Relaxed structures: MoPI

Hydrostatic pressure was applied to MoPI. The atoms and the lattice relaxed at each pressure.

MoPI (P-6m2), unstable to distortion according to a learned potential, relaxed in PBE+D3(BJ) (GPAW):
{"group": "P-6m2", "cell": {"a": 3.361, "c": 12.197}, "sites": [["I", "2h", "1/3", "2/3", 0.1646], ["Mo", "1a", 0, 0, 0], ["Mo", "1d", "1/3", "2/3", 0.5], ["P", "2g", 0, 0, 0.3801]]}

MoPI (P-6m2), at 1.5 GPa, relaxed in PBE+D3(BJ) (GPAW):
{"group": "P-6m2", "cell": {"a": 3.335, "c": 12.125}, "sites": [["I", "2h", "1/3", "2/3", 0.1657], ["Mo", "1a", 0, 0, 0], ["Mo", "1d", "1/3", "2/3", 0.5], ["P", "2g", 0, 0, 0.3783]]}

MoPI (P-6m2), at 3 GPa, relaxed in PBE+D3(BJ) (GPAW):
{"group": "P-6m2", "cell": {"a": 3.312, "c": 12.067}, "sites": [["I", "2h", "1/3", "2/3", 0.1665], ["Mo", "1a", 0, 0, 0], ["Mo", "1d", "1/3", "2/3", 0.5], ["P", "2g", 0, 0, 0.3768]]}

MoPI (P-6m2), at 6 GPa, relaxed in PBE+D3(BJ) (GPAW):
{"group": "P-6m2", "cell": {"a": 3.272, "c": 11.974}, "sites": [["I", "2h", "1/3", "2/3", 0.1678], ["Mo", "1a", 0, 0, 0], ["Mo", "1d", "1/3", "2/3", 0.5], ["P", "2g", 0, 0, 0.3744]]}
